Relaxed structures: MgZnO2

One point defect at a time was put into MgZnO2: O vacancy (site 2 of 8); Mg vacancy (site 3 of 4). The perfect cell has 32 atoms. Its lattice was held, and the atoms relaxed.

MgZnO2 (Cm), relaxed in PBE:
{"group": "Cm", "cell": {"a": 21.633, "b": 3.299, "c": 5.692, "beta": 105.14}, "sites": [["Mg", "2a", 0.1256, 0.5, 0.956], ["Mg", "2a", 0.2506, 0.5, 0.4221], ["Mg", "2a", 0.3761, 0.5, 0.2086], ["Mg", "2a", 0.3765, 0, 0.7113], ["O", "2a", 0.0291, 0, 0.3619], ["O", "2a", 0.0297, 0.5, 0.8616], ["O", "2a", 0.1543, 0, 0.822], ["O", "2a", 0.1551, 0.5, 0.3183], ["O", "2a", 0.2801, 0.5, 0.1172], ["O", "2a", 0.2807, 0, 0.6123], ["O", "2a", 0.4028, 0.5, 0.57], ["O", "2a", 0.4036, 0, 0.0713], ["Zn", "2a", 0.1258, 0, 0.4586], ["Zn", "2a", 0.2509, 0, 0.9164], ["Zn", "2a", 0.499, 0.5, 0.6662], ["Zn", "2a", 0.4996, 0, 0.1656]]}

A neutral O vacancy (site 2 of 8) in MgZnO2 (Cm), 32-atom cell, relaxed in PBE:
31
Lattice="-1.4811 3.2995 5.4958 1.4811 3.2995 -5.4958 -9.3463 -1.6497 -5.4449" pbc="T T T"
Mg -5.893 1.651 -8.473
Zn -8.55 1.647 -7.188
Mg -3.814 1.652 -5.905
Mg -6.642 -0.013 -5.687
Mg -6.652 3.313 -5.691
O -4.716 3.287 -5.208
Zn -1.521 3.302 -4.321
O -7.658 0.004 -4.005
O -7.658 3.296 -4.003
O 0.42 3.301 -3.784
Zn -4.574 -0.001 -3.188
Zn -4.586 3.299 -3.196
Mg -7.347 1.649 -2.951
O -2.651 3.303 -2.669
O -5.421 1.647 -2.409
O -5.459 4.95 -2.405
Mg -2.267 1.661 -1.613
Mg -2.25 4.936 -1.612
O -8.379 1.652 -1.258
O -0.329 1.676 -1.092
O -0.316 4.925 -1.089
Mg -5.321 1.645 -0.414
O -3.379 1.643 0.057
O -3.361 4.955 0.057
O -6.185 3.31 0.293
Zn -0.263 1.649 0.905
Zn -0.265 4.951 0.908
Zn -3.036 3.296 1.147
O -1.089 3.299 1.672
O -4.11 3.296 2.839
Zn -0.993 3.304 3.67

A neutral Mg vacancy (site 3 of 4) in MgZnO2 (Cm), 32-atom cell, spin-polarized, relaxed in PBE:
31
Lattice="-1.4811 3.2995 5.4958 1.4811 3.2995 -5.4958 -9.3463 -1.6497 -5.4449" pbc="T T T"
Mg -5.858 1.651 -8.446
Zn -8.84 1.65 -7.275
O -6.891 1.664 -6.762
Mg -3.849 1.644 -5.907
Mg -6.663 0 -5.704
Mg -6.607 3.298 -5.689
O -4.682 3.295 -5.191
Zn -9.567 3.301 -4.521
Zn -1.542 3.286 -4.343
O -7.658 -0.001 -3.99
O -7.647 3.299 -4.004
O 0.403 3.295 -3.825
Zn -4.578 0.008 -3.197
Zn -4.567 3.288 -3.184
Mg -7.341 1.648 -2.955
O -2.661 3.477 -2.782
O -5.413 1.65 -2.417
O -5.424 4.947 -2.404
Zn -10.315 1.65 -1.778
Mg -2.254 4.953 -1.546
O -8.362 1.634 -1.266
O -0.327 4.951 -1.074
O -0.098 1.649 -1.018
Mg -5.322 1.654 -0.412
O -3.377 4.949 0.079
O -3.433 1.653 0.23
O -6.195 3.303 0.294
Zn -0.259 1.649 0.909
Zn -3.018 3.317 1.156
O -1.074 3.304 1.672
O -4.151 3.122 2.706
